Relaxed structures: HfNbMo2N4

In HfNbMo2N4, every Hf atom was replaced by Ti or Zr. Each began in the structure of HfNbMo2N4, and the atoms and the lattice relaxed within its symmetry.

HfNbMo2N4 (P-3m1), relaxed in r2SCAN (VASP):
{"group": "P-3m1", "cell": {"a": 2.97, "c": 22.106}, "sites": [["Hf", "2d", "1/3", "2/3", 0.6877], ["Mo", "2d", "1/3", "2/3", 0.4372], ["Mo", "2d", "1/3", "2/3", 0.9383], ["N", "1a", 0, 0, 0], ["N", "1b", 0, 0, 0.5], ["N", "2c", 0, 0, 0.1214], ["N", "2c", 0, 0, 0.2471], ["N", "2c", 0, 0, 0.3803], ["Nb", "2d", "1/3", "2/3", 0.1861]]}

HfNbMo2N4 (P-3m1), relaxed in PBEsol (VASP):
{"group": "P-3m1", "cell": {"a": 2.96, "c": 21.802}, "sites": [["Hf", "2d", "1/3", "2/3", 0.6876], ["Mo", "2d", "1/3", "2/3", 0.4373], ["Mo", "2d", "1/3", "2/3", 0.9384], ["N", "1a", 0, 0, 0], ["N", "1b", 0, 0, 0.5], ["N", "2c", 0, 0, 0.1215], ["N", "2c", 0, 0, 0.2468], ["N", "2c", 0, 0, 0.3801], ["Nb", "2d", "1/3", "2/3", 0.1859]]}

TiNbMo2N4 (P-3m1), relaxed in PBEsol (VASP):
{"group": "P-3m1", "cell": {"a": 2.912, "c": 21.488}, "sites": [["Mo", "2d", "1/3", "2/3", 0.436], ["Mo", "2d", "1/3", "2/3", 0.9365], ["N", "1a", 0, 0, 0], ["N", "1b", 0, 0, 0.5], ["N", "2c", 0, 0, 0.1242], ["N", "2c", 0, 0, 0.2531], ["N", "2c", 0, 0, 0.3772], ["Nb", "2d", "1/3", "2/3", 0.1909], ["Ti", "2d", "1/3", "2/3", 0.6863]]}

ZrNbMo2N4 (P-3m1), relaxed in PBEsol (VASP):
{"group": "P-3m1", "cell": {"a": 2.967, "c": 21.885}, "sites": [["Mo", "2d", "1/3", "2/3", 0.4372], ["Mo", "2d", "1/3", "2/3", 0.9388], ["N", "1a", 0, 0, 0], ["N", "1b", 0, 0, 0.5], ["N", "2c", 0, 0, 0.1207], ["N", "2c", 0, 0, 0.2449], ["N", "2c", 0, 0, 0.3814], ["Nb", "2d", "1/3", "2/3", 0.185], ["Zr", "2d", "1/3", "2/3", 0.6882]]}

TiNbMo2N4 (P-3m1), held on the lattice of HfNbMo2N4, relaxed in r2SCAN (VASP):
{"group": "P-3m1", "cell": {"a": 2.97, "c": 22.106}, "sites": [["Mo", "2d", "1/3", "2/3", 0.436], ["Mo", "2d", "1/3", "2/3", 0.9365], ["N", "1a", 0, 0, 0], ["N", "1b", 0, 0, 0.5], ["N", "2c", 0, 0, 0.1234], ["N", "2c", 0, 0, 0.2525], ["N", "2c", 0, 0, 0.3783], ["Nb", "2d", "1/3", "2/3", 0.1907], ["Ti", "2d", "1/3", "2/3", 0.6868]]}

TiNbMo2N4 (P-3m1), held on the lattice of HfNbMo2N4, relaxed in PBEsol (VASP):
{"group": "P-3m1", "cell": {"a": 2.96, "c": 21.802}, "sites": [["Mo", "2d", "1/3", "2/3", 0.4359], ["Mo", "2d", "1/3", "2/3", 0.9366], ["N", "1a", 0, 0, 0], ["N", "1b", 0, 0, 0.5], ["N", "2c", 0, 0, 0.1239], ["N", "2c", 0, 0, 0.2525], ["N", "2c", 0, 0, 0.3778], ["Nb", "2d", "1/3", "2/3", 0.1906], ["Ti", "2d", "1/3", "2/3", 0.6866]]}
